Ba2BiNbO6 (Pmm2)

The starting structure is that of BaTiO3 (P4mm), with Ti replaced by equal parts of Bi and Nb in one ordered arrangement.

We optimised the atoms and lattice with plane-wave PBEsol in VASP, keeping the symmetry. We then ran the hybrid PBE0@PBE (GPAW) on the result. For comparison we relaxed it with the machine-learned potential SevenNet-l3i5.

Computing times, on virtual CPUs of a shared server
Method | k-points | One run
PBEsol (VASP) | 6×3×5 | not given
PBE0@PBE (GPAW) | 4×2×3 | 4.1 min on 4 CPUs
SevenNet-l3i5 | n/a | under 1 s on 1 CPU
One run is the wall time to compute the 10-atom cell from scratch, at fixed geometry with those k-points, plus any analysis of its bands, orbitals and charges, which differs between methods.

A machine-learned potential finds that this structure, once disturbed, distorts and gains at least 31 meV per atom. Spin-orbit coupling is left out of the properties listed below, though the crystal holds Bi.

Property | Method and value
Band gap (eV) | PBEsol gives 1.33, PBE0@PBE gives 3.33
Formation energy (eV/atom) | PBEsol gives −2.459, SevenNet-l3i5 gives −2.346
Volume per atom (Å³) | PBEsol gives 17.38, SevenNet-l3i5 gives 18.37

In PBEsol the gap is indirect; the valence edge is mainly O p; the conduction edge is mainly Nb d. mBJ in the program VASP has no result, as it failed a test of convergence.

At 0 K, SevenNet-l3i5 finds it unstable, with imaginary vibration at the zone centre (down to 151i cm⁻¹).

The crystal is orthorhombic (Pmm2). Its primitive cell in JSON:
{"lattice_angstrom": [[4.0906, 0.0, 0.0], [0.0, 8.0116, 0.0], [0.0, 0.0, 5.3033]], "species": ["O", "O", "O", "O", "O", "O", "Nb", "Ba", "Ba", "Bi"], "fractional": [[0.5, 0.0, 0.8845], [0.0, 0.2126, 0.0068], [0.0, 0.0, 0.504], [0.5, 0.5, 0.0262], [0.0, 0.7874, 0.0068], [0.0, 0.5, 0.4574], [0.0, 0.0, 0.8525], [0.5, 0.2532, 0.3351], [0.5, 0.7468, 0.3351], [0.0, 0.5, 0.8715]]}